Relaxed structures: HfZrN

Biaxial strain was applied to HfZrN in the (100) plane. Positive strain is tensile. Indices refer to the conventional cell of the ordered crystal (Cmmm). On the tetragonal axes of the simpler crystal in which Zr and Hf aren't told apart, (100) is of the type {110}. The atoms and the rest of the lattice relaxed, so that the only stress is the imposed one.

HfZrN (Cmmm), relaxed in PBE (VASP):
{"group": "Cmmm", "cell": {"a": 7.545, "b": 7.685, "c": 3.28}, "sites": [["Hf", "4g", 0.2042, 0.5, 0], ["N", "2a", 0, 0, 0], ["N", "2c", 0, 0.5, 0.5], ["Zr", "4j", 0, 0.2042, 0.5]]}

HfZrN (Cmmm), -1.2% biaxial strain in the (100) plane, relaxed in PBE (VASP):
{"group": "Cmmm", "cell": {"a": 7.593, "b": 7.598, "c": 3.24}, "sites": [["Hf", "4i", 0, 0.2954, 0], ["N", "2a", 0, 0, 0], ["N", "2c", 0, 0.5, 0.5], ["Zr", "4h", 0.204, 0, 0.5]]}

HfZrN (Cmmm), -2.4% biaxial strain in the (100) plane, relaxed in PBE (VASP):
{"group": "Cmmm", "cell": {"a": 7.5, "b": 7.654, "c": 3.201}, "sites": [["Hf", "4i", 0, 0.2947, 0], ["N", "2a", 0, 0, 0], ["N", "2c", 0, 0.5, 0.5], ["Zr", "4h", 0.204, 0, 0.5]]}

HfZrN (Cmmm), -3.6% biaxial strain in the (100) plane, relaxed in PBE (VASP):
{"group": "Cmmm", "cell": {"a": 7.408, "b": 7.712, "c": 3.162}, "sites": [["Hf", "4i", 0, 0.294, 0], ["N", "2a", 0, 0, 0], ["N", "2c", 0, 0.5, 0.5], ["Zr", "4h", 0.2042, 0, 0.5]]}

HfZrN (Cmmm), -3.6% biaxial strain in the (100) plane, other dimensions held, relaxed in PBE (VASP):
{"group": "Cmmm", "cell": {"a": 7.408, "b": 7.545, "c": 3.162}, "sites": [["Hf", "4i", 0, 0.294, 0], ["N", "2a", 0, 0, 0], ["N", "2c", 0, 0.5, 0.5], ["Zr", "4h", 0.2048, 0, 0.5]]}
